Computed properties of BaAlSnH (P3m1)

The starting structure is a calculated one, made by putting other elements into a structure from the Materials Project or the Crystallography Open Database and relaxing it with the learned potential PET-OMat.

How was it computed?
Our DFT code relaxed the cell in HSE06, with our DFT code's soft PAW datasets, plane waves to 420 eV, Gaussian smearing of 0.02 eV. A copy was also relaxed with r2SCAN (our DFT code) and the machine-learned potential PET-OMat-S.

Computing times, on virtual CPUs of a shared AMD EPYC server
Method | k-points | One run
HSE06 (our DFT code) | 7×7×6 | 66 s on 2 CPUs
HSE06 (VASP) | 4×4×3 | not given
r2SCAN (our DFT code) | 7×7×6 | 41 s on 1 CPU
r2SCAN+rVV10 (VASP) | 7×7×6 | not given
mTASK (VASP) | 7×7×6 | not given
HISS (our DFT code) | 4×4×3 | 26 s on 1 CPU
PET-OMat-S | n/a | under 1 s on 1 CPU
One run is the wall time to compute the 4-atom cell from scratch, at fixed geometry with those k-points, plus any analysis of its bands, orbitals and charges, which differs between methods. Semilocal runs correct the energies, forces and stresses of HSE06 (VASP) for a coarse k-mesh, and a single run's time leaves them out.

Where are the atoms?
data_BaAlSnH
_symmetry_space_group_name_H-M 'P3m1'
_symmetry_Int_Tables_number 156
_cell_length_a 4.591
_cell_length_b 4.591
_cell_length_c 5.337
_cell_angle_alpha 90
_cell_angle_beta 90
_cell_angle_gamma 120
loop_
_atom_site_label
_atom_site_fract_x
_atom_site_fract_y
_atom_site_fract_z
H1 0.3333 0.6667 0.1098
Al1 0.3333 0.6667 0.4328
Sn1 0.6667 0.3333 0.5437
Ba1 0 0 0.0013

What does the calculation predict?
Property | HSE06 | r2SCAN | PET-OMat-S
Band gap (eV) | 1.06 | 0.89 | n/a
Formation energy (eV/atom) | −0.584 | −0.620 | −0.502
Volume per atom (Å³) | 24.35 | 24.56 | 24.70
Bulk modulus (GPa) | n/a | n/a | 39
Harmonic-mean electron mass (m_e) | n/a | 0.348 | n/a

In HSE06 the gap is indirect. mTASK in the program VASP disagrees on the band gap, giving 1.38 eV.

What is known of its stability?
At 0 K, PBEsol in our DFT code finds no imaginary vibration at the zone centre.